Crystal record: In5GaN3As3 (P31m)

This crystal was modelled from Ga2NAs (P3m1; itself made from GaN by substitution) by replacing 83.3% of the Ga by In in an ordered pattern.

How was it computed?
The geometry is from LDA (VASP, 520 eV cutoff) under symmetry constraints. Values from the machine-learned potential MACE-MPA-0 and r2SCAN (VASP) follow a separate relaxation.

Computing times, on virtual CPUs of a shared server
Method | k-points | One run
LDA (VASP) | 6×6×5 | 2.6 min on 2 CPUs
r2SCAN (VASP) | 6×6×5 | 2.6 min on 8 CPUs
MACE-MPA-0 | n/a | under 1 s on 1 CPU
One run is the wall time to compute the 12-atom cell from scratch, at fixed geometry with those k-points, plus any analysis of its bands, orbitals and charges, which differs between methods.

The density of states is a broadened average over interpolated bands, and can be 20% or more from the value at the Fermi level itself. The hardness isn't simulated, but is estimated as 0.151 times the shear modulus, by Teter's empirical rule. In tests on known covalent crystals, that was typically within 20% of the measured hardness, and at times 50% off. It leaves out the hardening of real samples by alloying, dopants and other defects.

What does the calculation predict?
Formation energy (eV/atom): LDA gives 0.045, MACE-MPA-0 gives 0.071, r2SCAN gives 0.019
Bulk modulus (GPa): MACE-MPA-0 gives 73
Vickers hardness estimate (GPa): MACE-MPA-0 gives 3.3
Density of states within 0.4 eV of E_F (states/eV per atom): LDA gives 0.22, r2SCAN gives 0.17

What is known of its stability?
At 0 K, local-orbital LDA in the program CP2K finds no imaginary vibration at the zone centre. In LDA it is unstable against its elements.

Where are the atoms?
The crystal is trigonal (P31m). Its primitive cell in fractional coordinates:
a, b, c = 6.497, 6.497, 6.504 Å; α, β, γ = 90°, 90°, 120°
N 0 0.9724 0.8817
N 0.3057 0.6667 0.8817
N 0.6943 0.361 0.8817
In 0 0.9865 0.5525
In 0.3198 0.6667 0.5525
In 0.6802 0.3468 0.5525
In 0.3333 0.3333 0.9628
In 0.6667 0 0.9628
Ga 0 0.6667 0.9534
As 0.3333 0.3333 0.3677
As 0.6667 0 0.3677
As 0 0.6667 0.3329